Computed properties of Ba2PdGa (R3m)

Ba2PdGa was derived from Ba2PtGa (R3m) by replacing Pt by Pd.

Our DFT code relaxed the cell in r2SCAN, with our DFT code's soft PAW datasets, plane waves to 500 eV, Gaussian smearing of 0.1 eV. A copy was also relaxed with the hybrid HSE06 (our DFT code), PBEsol (our DFT code) and the machine-learned potential SevenNet-l3i5.

Computing times, on virtual CPUs of a shared AMD EPYC server
Method | k-points | One run
r2SCAN (our DFT code) | 10×10×10 | 1.9 min on 1 CPU
PBEsol (our DFT code) | 10×10×10 | 71 s on 1 CPU
r2SCAN+rVV10 (our DFT code) | 10×10×10 | 82 s on 1 CPU
TM (VASP) | 10×10×10 | not given
HSE06 (our DFT code) | 8×8×8 | 63 s on 8 CPUs
SevenNet-l3i5 | n/a | under 1 s on 1 CPU
One run is the wall time to compute the 4-atom cell from scratch, at fixed geometry with those k-points, plus any analysis of its bands, orbitals and charges, which differs between methods.

HSE06 tends to make a metal's bands too wide and its moments too large, so a GGA is often nearer to measurement. The density of states is a broadened average over interpolated bands, and can be 20% or more from the value at the Fermi level itself.

data_Ba2PdGa
_symmetry_space_group_name_H-M 'R3m'
_symmetry_Int_Tables_number 160
_cell_length_a 4.53
_cell_length_b 4.53
_cell_length_c 26.448
_cell_angle_alpha 90
_cell_angle_beta 90
_cell_angle_gamma 120
loop_
_atom_site_label
_atom_site_fract_x
_atom_site_fract_y
_atom_site_fract_z
Ga1 0 0 0.7496
Ba1 0 0 0.0014
Ba2 0 0 0.1644
Pd1 0 0 0.4162

Property | Method and value
Formation energy (eV/atom) | r2SCAN gives −0.553, HSE06 gives −0.588, PBEsol gives −0.518, SevenNet-l3i5 gives −0.641
Volume per atom (Å³) | r2SCAN gives 39.18, HSE06 gives 39.45, PBEsol gives 36.57, SevenNet-l3i5 gives 40.91
Bulk modulus (GPa) | PBEsol gives 17
Density of states at E_F (states/eV per atom) | r2SCAN gives 1.09, HSE06 gives 0.93, PBEsol gives 1.01
Shear modulus (GPa) | PBEsol gives 5
Debye temperature from elasticity (K) | PBEsol gives 100
Highest phonon at Γ (cm⁻¹) | r2SCAN gives 157, HSE06 gives 154, PBEsol gives 171, SevenNet-l3i5 gives 131

It has no band gap in r2SCAN, and the states at the Fermi level are mainly Ga p and Ba d. It has none in HSE06 either.

At 0 K, r2SCAN finds no imaginary vibration at the zone centre, though SevenNet-l3i5 finds almost no stiffness against one strain.